PdAuZn (I4mm)

This crystal was built from PdAuAg (I4mm) by replacing Ag by Zn.

How was it computed?
We optimised the atoms and lattice with plane-wave r2SCAN in our DFT code, keeping the symmetry. For comparison we relaxed it with PBEsol (our DFT code).

Computing times, on virtual CPUs of a shared AMD EPYC server
Method | k-points | One run
r2SCAN (our DFT code) | 13×13×13 | 58 s on 1 CPU
PBEsol (our DFT code) | 13×13×13 | 29 s on 1 CPU
LAK (VASP) | 13×13×13 | not given
HSE06 (our DFT code) | 11×11×11 | 48 s on 6 CPUs
One run is the wall time to compute the 3-atom cell from scratch, at fixed geometry with those k-points, plus any analysis of its bands, orbitals and charges, which differs between methods.

The plasma energy is the unscreened one, from the bands' slopes on the Fermi surface, which was sampled on a fine grid of its own, and not on the k-mesh. It is not the plasmon's energy, which is shifted by transitions between bands. Among metals that have been measured, Drude fits to optical data mostly come within 10% of such values for simple and noble metals. They are up to about 40% lower for transition metals and their compounds, and lower still for strongly correlated ones. The mean over directions is a root mean square. Spin-orbit coupling can matter with Au: in tests on metals with 5d elements, it lowered the plasma energy by 5% typically and 17% at most. The resistivity is only the part that phonons cause in a perfect, ordered crystal, by the Boltzmann equation with harmonic phonons and no thermal expansion. In tests, half of 74 compounds measured 1.1 to 2 times r2SCAN's value, or 1.2 to 2.1 times PBEsol's, in part from their defects. A quarter measured more, carbides often several times as much, and a few about a third less than was computed. Spin-orbit coupling is left out, and can matter with Au: in tests with Ta, W, Re, Ir and Pt, leaving it out put the resistivity 4 to 36% low. The mean over directions is the inverse of the mean conductivity, and is near a polycrystal's value.

Where are the atoms?
The crystal is tetragonal, I4mm (No. 107), with a = 2.947 Å, c = 10.503 Å. Its sites are Pd 2a (0, 0, 0.0144); Zn 2a (0, 0, 0.6604); Au 2a (0, 0, 0.3256).

What does the calculation predict?
Formation energy (eV/atom): r2SCAN gives −0.364, PBEsol gives −0.349
Volume per atom (Å³): r2SCAN gives 15.20, PBEsol gives 14.86
Resistivity from phonons at 300 K (mean over directions), in μΩ cm: r2SCAN gives 6.02, PBEsol gives 4.94
Drude plasma energy (mean over directions), in eV: r2SCAN gives 7.07, PBEsol gives 6.98

It has no band gap in r2SCAN. It has none in HSE06 either. LAK in the program VASP disagrees on the volume per atom, giving 16.48 Å³. The machine-learned potential SevenNet-l3i5 has no result, as it relaxes the crystal to another structure.

What is known of its stability?
At 0 K, r2SCAN finds no imaginary vibration in a supercell of 375 atoms.